BeZn3S4 (P3m1)

BeZn3S4 was modelled from CdZn3S4 (P3m1; itself made from ZnS by substitution) by replacing Cd by Be.

How was it computed?
The geometry is from PBEsol (VASP, 450 eV cutoff) under symmetry constraints. Single-point runs followed with G0W0@PBE (VASP) and all-electron PBE+U (Elk; U - J of 8 eV on Zn 3d in the fully localised limit and Gaussian smearing of 0.05 eV).

The G0W0@PBE gap is rough, as its k-mesh is coarse. The formation energy's elemental references include the S8 molecule.

What does the calculation predict?
Property | Method and value
Band gap (eV) | PBEsol gives 2.57, G0W0@PBE gives 3.94, PBE+U gives 3.08
Formation energy (eV/atom) | PBEsol gives −0.847
Volume per atom (Å³) | PBEsol gives 17.99
Mean static permittivity | PBEsol gives 8.5
Bulk modulus (GPa) | PBEsol gives 82

In PBEsol the gap is direct; the valence edge is mainly S p and Zn d; the conduction edge is mainly S s and Zn s. The machine-learned potential PET-MAD-S 1.6+D3(BJ) disagrees on the formation energy, giving −1.081 eV/atom.

What is known of its stability?
At 0 K, PBEsol finds no imaginary vibration at the zone centre.

Where are the atoms?
Trigonal, P3m1 (No. 156), with a = 3.693 Å, c = 12.190 Å
S 1b (1/3, 2/3, 0.1904), 1c (2/3, 1/3, 0.4502), 1b (1/3, 2/3, 0.6729), 1c (2/3, 1/3, 0.9317)
Zn 1b (1/3, 2/3, 0.0011), 1c (2/3, 1/3, 0.2602), 1c (2/3, 1/3, 0.7425)
Be 1b (1/3, 2/3, 0.5010)

Computing times, on virtual CPUs of a shared server
Method | k-points | One run
PBEsol (VASP) | 8×8×2 | not given
PBE+U (Elk) | 8×8×2 | not given
SCAN (GPAW) | 8×8×2 | 9.7 min on 2 CPUs
HSE06@PBE (GPAW) | 4×4×1 | 54 s on 2 CPUs
G0W0@PBE (VASP) | 4×4×1 | not given
One run is the wall time to compute the 8-atom cell from scratch, at fixed geometry with those k-points, plus any analysis of its bands, orbitals and charges, which differs between methods.